Relaxed structures: PdSe2

One point defect at a time was put into PdSe2: Se vacancy; Pd-on-Se antisite; Pd vacancy. The perfect cell has 24 atoms. Its lattice was held, and the atoms relaxed.

A neutral Se vacancy in PdSe2 (Pa-3), 24-atom cell, relaxed in r2SCAN (VASP):
{"group": "R3", "cell": {"a": 8.82, "c": 21.606}, "sites": [["Pd", "3a", 0, 0, 0.001], ["Pd", "3a", 0, 0, 0.5008], ["Pd", "9b", 0.0045, 0.5017, 0.0004], ["Pd", "9b", 0.0084, 0.504, 0.5004], ["Se", "3a", 0, 0, 0.3006], ["Se", "3a", 0, 0, 0.6901], ["Se", "3a", 0, 0, 0.7989], ["Se", "9b", 0.0135, 0.7492, 0.5648], ["Se", "9b", 0.0179, 0.7627, 0.0688], ["Se", "9b", 0.0899, 0.405, 0.1036], ["Se", "9b", 0.0929, 0.4083, 0.6006]]}

A neutral Pd-on-Se antisite in PdSe2 (Pa-3), 24-atom cell, relaxed in r2SCAN (VASP):
{"group": "R3", "cell": {"a": 8.82, "c": 21.606}, "sites": [["Pd", "3a", 0, 0, 0.0007], ["Pd", "3a", 0, 0, 0.1879], ["Pd", "3a", 0, 0, 0.5018], ["Pd", "9b", 0.0036, 0.5031, 0.0009], ["Pd", "9b", 0.0138, 0.5054, 0.5], ["Se", "3a", 0, 0, 0.2985], ["Se", "3a", 0, 0, 0.6911], ["Se", "3a", 0, 0, 0.801], ["Se", "9b", 0.0149, 0.7505, 0.5653], ["Se", "9b", 0.0195, 0.7641, 0.0689], ["Se", "9b", 0.0899, 0.4084, 0.103], ["Se", "9b", 0.0936, 0.4077, 0.6015]]}

A neutral Pd vacancy in PdSe2 (Pa-3), 24-atom cell, relaxed in r2SCAN (VASP):
{"group": "R-3", "cell": {"a": 8.82, "c": 21.606}, "sites": [["Pd", "3b", 0, 0, 0.5], ["Pd", "9d", 0, 0.5, 0.5], ["Pd", "9e", 0, 0.5, 0], ["Se", "6c", 0, 0, 0.1932], ["Se", "6c", 0, 0, 0.3043], ["Se", "18f", 0.0152, 0.2635, 0.0652], ["Se", "18f", 0.0261, 0.2591, 0.5656]]}
